Relaxed structures: CdMgCl4

In CdMgCl4, one Cd atom in 5 was replaced by In or Au. All runs used one cell of 30 atoms, in which the atoms and the lattice relaxed.

CdMgCl4 (I-4), relaxed in PBEsol (GPAW):
{"group": "I-4", "cell": {"a": 5.594, "c": 11.034}, "sites": [["Cd", "2d", 0, 0.5, 0.75], ["Cl", "8g", 0.2392, 0.7518, 0.1213], ["Mg", "2a", 0, 0, 0]]}

In substituting for Cd in CdMgCl4 (I-4), 1 in 5, spin-polarized, relaxed in PBEsol (GPAW):
{"group": "I-4", "cell": {"a": 12.427, "c": 11.237}, "sites": [["Cd", "8g", 0.1009, 0.1985, 0.2495], ["Cl", "8g", 0.043, 0.35, 0.123], ["Cl", "8g", 0.0486, 0.845, 0.8814], ["Cl", "8g", 0.0506, 0.8552, 0.3778], ["Cl", "8g", 0.0569, 0.3409, 0.6114], ["Cl", "8g", 0.244, 0.2484, 0.8729], ["In", "2d", 0, 0.5, 0.75], ["Mg", "2b", 0, 0, 0.5], ["Mg", "8g", 0.104, 0.7033, 0.0055]]}

Au substituting for Cd in CdMgCl4 (I-4), 1 in 5, spin-polarized, relaxed in PBEsol (GPAW) (doubtful):
{"group": "I-4", "cell": {"a": 14.44, "c": 8.669}, "sites": [["Au", "2a", 0, 0, 0], ["Cd", "8g", 0.0815, 0.7054, 0.5053], ["Cl", "8g", 0.0208, 0.8465, 0.6289], ["Cl", "8g", 0.0526, 0.3654, 0.3755], ["Cl", "8g", 0.0696, 0.3514, 0.86], ["Cl", "8g", 0.0855, 0.8565, 0.0324], ["Cl", "8g", 0.2185, 0.7571, 0.3582], ["Mg", "2c", 0, 0.5, 0.25], ["Mg", "8g", 0.105, 0.1997, 0.7826]]}
